Relaxed structures: Ti3W2Rh

The W and Rh atoms of Ti3W2Rh were arranged in different patterns on the sites that they share. All patterns used one cell of 12 atoms with 6 of these sites, and the atoms and the lattice relaxed.

Ti3W2Rh (I4/mmm), I4/mmm order with 67% unlike pairs, relaxed in PBEsol (VASP):
{"group": "I4/mmm", "cell": {"a": 4.393, "c": 18.684}, "sites": [["Rh", "4e", 0, 0, 0.3319], ["Ti", "4d", 0, 0.5, 0.25], ["Ti", "8g", 0, 0.5, 0.0856], ["W", "2a", 0, 0, 0], ["W", "2b", 0, 0, 0.5], ["W", "4e", 0, 0, 0.1656]]}

Ti3W2Rh (I4/mmm), I4/mmm order with 56% unlike pairs, relaxed in r2SCAN (VASP):
{"group": "I4/mmm", "cell": {"a": 4.449, "c": 18.743}, "sites": [["Rh", "4e", 0, 0, 0.0825], ["Ti", "4c", 0, 0.5, 0], ["Ti", "8g", 0, 0.5, 0.1655], ["W", "4e", 0, 0, 0.2544], ["W", "4e", 0, 0, 0.4188]]}

Ti3W2Rh (I4/mmm), I4/mmm order with 56% unlike pairs, relaxed in PBEsol (VASP):
{"group": "I4/mmm", "cell": {"a": 4.406, "c": 18.621}, "sites": [["Rh", "4e", 0, 0, 0.0825], ["Ti", "4c", 0, 0.5, 0], ["Ti", "8g", 0, 0.5, 0.1656], ["W", "4e", 0, 0, 0.254], ["W", "4e", 0, 0, 0.4187]]}
